Magnetic moments of GdNi12B6 (R-3m)

The starting structure is Materials Project mp-1106171.

VASP relaxed the atoms and the lattice in PBE+U, with PBE PAW potentials (B, Ni_pv, Gd), a 520 eV cutoff, Gaussian smearing of 0.1 eV, U = 6 eV on Gd f and 5×5×5 k-points along the computed cell's own vectors. The spins are collinear and spin–orbit coupling is left out, so no moment has an orbital part. An atom's moment is the part within a sphere round it, so the atoms' moments needn't add up to the cell's.

Computing times, on virtual CPUs of a shared server
Method | k-points | Work | Runs | Total CPU time
PBE+U (VASP) | 5×5×5 | 1 cell of 19 atoms, relaxed | 3 | 71 min
A total includes any relaxation, mostly from another method's geometry, and further runs for band edges, spin states, other properties or references, whose cells and meshes can differ.

The PBE+U formation energy is against the pure elements, each relaxed by the same method, and has no fitted corrections. In a test on known compounds, such values lay typically 0.05 eV per atom from measured enthalpies, and over 0.18 in one case of ten. It doesn't show whether the crystal is stable against other compounds.

Net spin moment of the 19-atom cell: PBE+U gives 7.16 μB
Formation energy: PBE+U gives −0.386 eV/atom
Volume: PBE+U gives 10.10 Å³ per atom

In PBE+U the state given has parallel spins, and no gap or one of under 0.1 eV. Its spins started with sizes of 1.5 μB on Ni and 7 μB on Gd. The crystal was first relaxed from a start with the spin of Gd opposed to those of the 3d metals, and one other pattern of signs was then tried at that geometry. That ended with much the same moments as the first. An order that wasn't tried may lie lower. The relaxation kept the symmetry of the atoms and their starting spins. Any distortions of under 0.02 Å were then averaged out.

The crystal is trigonal, R-3m (No. 166, hexagonal axes), with a = 9.489 Å, c = 7.380 Å. These and the sites are of the conventional cell, and the computed one has 19 atoms.

Element | Site | Position | Spin moment in PBE+U (μB)
B | 18h | 0.1884, 0.3768, 0.0468 | 0.00
Ni | 18g | 0, 0.3697, 1/2 | 0.00
Ni | 18h | 0.0892, 0.1784, 0.3650 | −0.01
Gd | 3a | 0, 0, 0 | 6.89